Relaxed structures: NiO

In a sheet of NiO, every Ni atom was replaced by Mg, Zn or Pb. Each began in the structure of NiO, and the atoms and the in-plane lattice relaxed within its symmetry.

A sheet of NiO, relaxed in LDA (VASP):
4
Lattice="3.6384 0 0 0 3.6384 0 0 0 15.2168" pbc="T T F"
Ni 1.819 0 7.272
O 0 0 7.608
O 1.819 1.819 7.608
Ni 0 1.819 7.944

A sheet of MgO, unstable to distortion according to a learned potential, relaxed in LDA (VASP):
4
Lattice="3.9331 0 0 0 3.9331 0 0 0 13.8442" pbc="T T F"
O 0 0 6.922
Mg 1.967 0 6.922
Mg 0 1.967 6.922
O 1.967 1.967 6.922

A sheet of ZnO, unstable to distortion according to a learned potential, relaxed in LDA (VASP):
4
Lattice="3.9442 0 0 0 3.9442 0 0 0 13.762" pbc="T T F"
O 0 0 6.881
Zn 1.972 0 6.881
Zn 0 1.972 6.881
O 1.972 1.972 6.881

A sheet of PbO, relaxed in LDA (VASP):
4
Lattice="3.9119 0 0 0 3.9119 0 0 0 13.813" pbc="T T F"
Pb 1.956 0 5.705
O 0 0 6.906
O 1.956 1.956 6.906
Pb 0 1.956 8.108

A sheet of ZnO, held on the lattice of NiO, relaxed in LDA (VASP) (doubtful):
4
Lattice="3.6374 0 0 0 3.6374 0 0 0 15.2168" pbc="T T F"
Zn 1.819 0 7.066
O 0 0 7.608
O 1.819 1.819 7.608
Zn 0 1.819 8.151
